Computed properties of Al5P2As2Sb (C2)

This crystal was built from Ga5P2As2Sb (C2; itself made from GaAs by substitution) by replacing Ga by Al.

The geometry is from r2SCAN (VASP, 450 eV cutoff) under symmetry constraints. Single-point runs followed with the hybrid HSE06 (VASP). Values from PBEsol (VASP) follow a separate relaxation.

Computing times, on virtual CPUs of a shared Intel Xeon server
Method | k-points | One run
r2SCAN (VASP) | 5×5×4 | not given
PBEsol (VASP) | 5×5×4 | not given
r2SCAN+D3(BJ) (GPAW) | 5×5×4 | 7.7 min on 2 CPUs
TASK (VASP) | 5×5×4 | not given
M11 (VASP) | 3×3×2 | not given
HSE06 (VASP) | 3×3×2 | not given
One run is the wall time to compute the 10-atom cell from scratch, at fixed geometry with those k-points, plus any analysis of its bands, orbitals and charges, which differs between methods.

Spin-orbit coupling is left out of the properties listed below, though the crystal holds Sb. The formation energy's elemental references include orthorhombic P.

The crystal is monoclinic (C2). Its primitive cell in extended XYZ format, in Å:
10
Lattice="6.367 -2.8463 -0.0054 6.367 2.8463 -0.0054 -6.3725 0 6.3548" pbc="T T T"
P 5.766 -1.996 1.88
P 0.596 -1.996 4.464
Al 10.255 -0.432 1.179
Al 5.239 -0.664 3.801
Al 6.367 -0.647 -0.005
Al 1.122 -0.664 2.543
Al -3.894 -0.432 5.165
As -1.868 0.855 5.735
As 8.229 0.855 0.608
Sb 3.181 0.851 3.172

Band gap (eV): r2SCAN gives 1.62, HSE06 gives 1.94, PBEsol gives 1.19
Formation energy (eV/atom): r2SCAN gives −0.578, PBEsol gives −0.406
Volume per atom (Å³): r2SCAN gives 23.01, PBEsol gives 22.98
Mean static permittivity: PBEsol gives 11.8
Bulk modulus (GPa): r2SCAN gives 77, PBEsol gives 73

In r2SCAN the gap is indirect; the valence edge is mainly As p, P p and Sb p. M11 typically makes a semiconductor's gap 4.2 eV too wide. The hybrid M11 in the program VASP disagrees on the band gap, giving 5.87 eV.

At 0 K, PBEsol finds no imaginary vibration at the zone centre.